Relaxed structures: GeSe

In GeSe, one Ge atom in 16 (site 1 of 2) was replaced by Sn or Au. All runs used one cell of 32 atoms, in which the atoms and the lattice relaxed.

GeSe (P63mc), relaxed in r2SCAN+rVV10 (VASP):
{"group": "P6_3mc", "cell": {"a": 3.751, "c": 15.582}, "sites": [["Ge", "2a", 0, 0, 0.4976], ["Ge", "2b", "1/3", "2/3", 0.3743], ["Se", "2b", "1/3", "2/3", 0.0834], ["Se", "2b", "1/3", "2/3", 0.7884]]}

GeSe (P63mc), relaxed in rev-vdW-DF2 (VASP):
{"group": "P6_3mc", "cell": {"a": 3.785, "c": 15.462}, "sites": [["Ge", "2a", 0, 0, 0.4997], ["Ge", "2b", "1/3", "2/3", 0.1284], ["Se", "2b", "1/3", "2/3", 0.4116], ["Se", "2b", "1/3", "2/3", 0.7166]]}

Sn substituting for Ge (site 1 of 2) in GeSe (P63mc), 1 in 16, relaxed in r2SCAN+rVV10 (VASP):
{"group": "P3m1", "cell": {"a": 7.541, "c": 15.637}, "sites": [["Ge", "1a", 0, 0, 0.5024], ["Ge", "1b", "1/3", "2/3", 0.6248], ["Ge", "1c", "2/3", "1/3", 0.1263], ["Ge", "3d", 0, 0.5, 0.5018], ["Ge", "3d", 0.1688, 0.3376, 0.1303], ["Ge", "3d", 0.3332, 0.1666, 0.6245], ["Ge", "3d", 0.501, 0.002, 0.0016], ["Se", "1b", "1/3", "2/3", 0.2177], ["Se", "1b", "1/3", "2/3", 0.9171], ["Se", "1c", "2/3", "1/3", 0.4169], ["Se", "1c", "2/3", "1/3", 0.7094], ["Se", "3d", 0.1663, 0.3326, 0.4168], ["Se", "3d", 0.1665, 0.333, 0.71], ["Se", "3d", 0.3347, 0.1673, 0.213], ["Se", "3d", 0.347, 0.1735, 0.9126], ["Sn", "1a", 0, 0, 0.0041]]}

Sn substituting for Ge (site 1 of 2) in GeSe (P63mc), 1 in 16, relaxed in rev-vdW-DF2 (VASP):
{"group": "P3m1", "cell": {"a": 7.613, "c": 15.567}, "sites": [["Ge", "1a", 0, 0, 0.5], ["Ge", "1b", "1/3", "2/3", 0.6274], ["Ge", "1c", "2/3", "1/3", 0.129], ["Ge", "3d", 0.1691, 0.3383, 0.133], ["Ge", "3d", 0.333, 0.1665, 0.627], ["Ge", "3d", 0.5, 0.0001, 0.4991], ["Ge", "3d", 0.5012, 0.0023, 0.9983], ["Se", "1b", "1/3", "2/3", 0.2236], ["Se", "1b", "1/3", "2/3", 0.9127], ["Se", "1c", "2/3", "1/3", 0.4128], ["Se", "1c", "2/3", "1/3", 0.7139], ["Se", "3d", 0.1662, 0.3325, 0.4124], ["Se", "3d", 0.1665, 0.3329, 0.7145], ["Se", "3d", 0.3337, 0.1669, 0.2174], ["Se", "3d", 0.3465, 0.1732, 0.9081], ["Sn", "1a", 0, 0, 0.002]]}

Au substituting for Ge (site 1 of 2) in GeSe (P63mc), 1 in 16, relaxed in r2SCAN+rVV10 (VASP):
{"group": "P3m1", "cell": {"a": 7.44, "c": 15.582}, "sites": [["Au", "1a", 0, 0, 0.0105], ["Ge", "1a", 0, 0, 0.5027], ["Ge", "1b", "1/3", "2/3", 0.6263], ["Ge", "1c", "2/3", "1/3", 0.1307], ["Ge", "3d", 0.0004, 0.5002, 0.5026], ["Ge", "3d", 0.1603, 0.3205, 0.1242], ["Ge", "3d", 0.3336, 0.1668, 0.6257], ["Ge", "3d", 0.5025, 0.0049, 0.9975], ["Se", "1b", "1/3", "2/3", 0.21], ["Se", "1b", "1/3", "2/3", 0.9121], ["Se", "1c", "2/3", "1/3", 0.4162], ["Se", "1c", "2/3", "1/3", 0.7122], ["Se", "3d", 0.1665, 0.3331, 0.7128], ["Se", "3d", 0.1667, 0.3335, 0.4157], ["Se", "3d", 0.3343, 0.1671, 0.2169], ["Se", "3d", 0.342, 0.171, 0.9144]]}

Au substituting for Ge (site 1 of 2) in GeSe (P63mc), 1 in 16, relaxed in rev-vdW-DF2 (VASP):
{"group": "P3m1", "cell": {"a": 7.523, "c": 15.483}, "sites": [["Au", "1a", 0, 0, 0.0089], ["Ge", "1a", 0, 0, 0.4987], ["Ge", "1b", "1/3", "2/3", 0.6297], ["Ge", "1c", "2/3", "1/3", 0.1328], ["Ge", "3d", 0.0007, 0.5004, 0.4993], ["Ge", "3d", 0.1589, 0.3179, 0.1262], ["Ge", "3d", 0.3336, 0.1668, 0.6289], ["Ge", "3d", 0.5027, 0.0055, 0.9955], ["Se", "1b", "1/3", "2/3", 0.2124], ["Se", "1b", "1/3", "2/3", 0.909], ["Se", "1c", "2/3", "1/3", 0.4115], ["Se", "1c", "2/3", "1/3", 0.7179], ["Se", "3d", 0.1661, 0.3322, 0.7176], ["Se", "3d", 0.167, 0.334, 0.4103], ["Se", "3d", 0.3339, 0.1669, 0.2209], ["Se", "3d", 0.3399, 0.17, 0.9111]]}
